Relaxed structures: VMoS4

In VMoS4, a fraction x of the V atoms was replaced by Ti. Every composition used one cell of 12 atoms with 2 of these sites, and the atoms and the lattice relaxed.

VMoS4 (P-1), relaxed in rVV10 (our DFT code):
{"group": "P-1", "cell": {"a": 3.245, "b": 5.624, "c": 6.742, "alpha": 114.63, "beta": 103.92, "gamma": 90.01}, "sites": [["Mo", "1a", 0, 0, 0], ["S", "2i", 0.1269, 0.4674, 0.2538], ["S", "2i", 0.3704, 0.0448, 0.7408], ["V", "1e", 0.5, 0.5, 0]]}

VMoS4 (P-1), relaxed in r2SCAN+rVV10 (our DFT code):
{"group": "P-1", "cell": {"a": 3.202, "b": 5.548, "c": 6.721, "alpha": 114.35, "beta": 103.78, "gamma": 90.01}, "sites": [["Mo", "1a", 0, 0, 0], ["S", "2i", 0.1253, 0.4659, 0.2505], ["S", "2i", 0.3721, 0.0466, 0.7443], ["V", "1e", 0.5, 0.5, 0]]}

VMoS4 (P-1), relaxed in vdW-DF (SIESTA):
{"group": "P-1", "cell": {"a": 3.288, "b": 5.698, "c": 7.046, "alpha": 66.15, "beta": 76.56, "gamma": 90.0}, "sites": [["Mo", "1a", 0, 0, 0], ["S", "2i", 0.12, 0.781, 0.7591], ["S", "2i", 0.3775, 0.704, 0.246], ["V", "1e", 0.5, 0.5, 0]]}

TiVMo2S8 (P-1), spin-polarized, unstable to distortion according to a learned potential, relaxed in r2SCAN+rVV10 (our DFT code) (doubtful):
{"group": "P-1", "cell": {"a": 6.536, "b": 6.538, "c": 6.692, "alpha": 60.88, "beta": 75.83, "gamma": 60.02}, "sites": [["Mo", "1a", 0, 0, 0], ["Mo", "1d", 0.5, 0, 0], ["S", "2i", 0.1639, 0.2994, 0.7461], ["S", "2i", 0.1656, 0.7899, 0.7476], ["S", "2i", 0.329, 0.21, 0.2527], ["S", "2i", 0.3339, 0.7029, 0.2577], ["Ti", "1e", 0.5, 0.5, 0], ["V", "1c", 0, 0.5, 0]]}

TiVMo2S8 (P-1), spin-polarized, unstable to distortion according to a learned potential, relaxed in vdW-DF (SIESTA):
{"group": "P-1", "cell": {"a": 6.692, "b": 6.696, "c": 7.03, "alpha": 61.64, "beta": 76.25, "gamma": 60.02}, "sites": [["Mo", "1a", 0, 0, 0], ["Mo", "1d", 0.5, 0, 0], ["S", "2i", 0.1641, 0.2933, 0.7564], ["S", "2i", 0.1651, 0.7849, 0.7583], ["S", "2i", 0.3293, 0.2151, 0.2418], ["S", "2i", 0.3338, 0.7089, 0.2469], ["Ti", "1e", 0.5, 0.5, 0], ["V", "1c", 0, 0.5, 0]]}

TiMoS4 (P-1), relaxed in rVV10 (our DFT code):
{"group": "P-1", "cell": {"a": 3.336, "b": 5.789, "c": 6.729, "alpha": 115.45, "beta": 104.35, "gamma": 90.01}, "sites": [["Mo", "1a", 0, 0, 0], ["S", "2i", 0.128, 0.463, 0.2559], ["S", "2i", 0.3706, 0.0388, 0.7411], ["Ti", "1e", 0.5, 0.5, 0]]}

TiMoS4 (P-1), relaxed in r2SCAN+rVV10 (our DFT code):
{"group": "P-1", "cell": {"a": 3.297, "b": 5.721, "c": 6.707, "alpha": 115.22, "beta": 104.21, "gamma": 90.01}, "sites": [["Mo", "1a", 0, 0, 0], ["S", "2i", 0.1265, 0.4612, 0.2532], ["S", "2i", 0.3724, 0.0399, 0.7445], ["Ti", "1e", 0.5, 0.5, 0]]}

TiMoS4 (started in P-1), relaxed in vdW-DF (SIESTA):
{"group": "C2/m", "cell": {"a": 13.662, "b": 3.379, "c": 5.87, "beta": 115.29}, "sites": [["Mo", "2a", 0, 0, 0], ["S", "4i", 0.1209, 0, 0.4547], ["S", "4i", 0.1222, 0.5, 0.9547], ["Ti", "2d", 0, 0.5, 0.5]]}
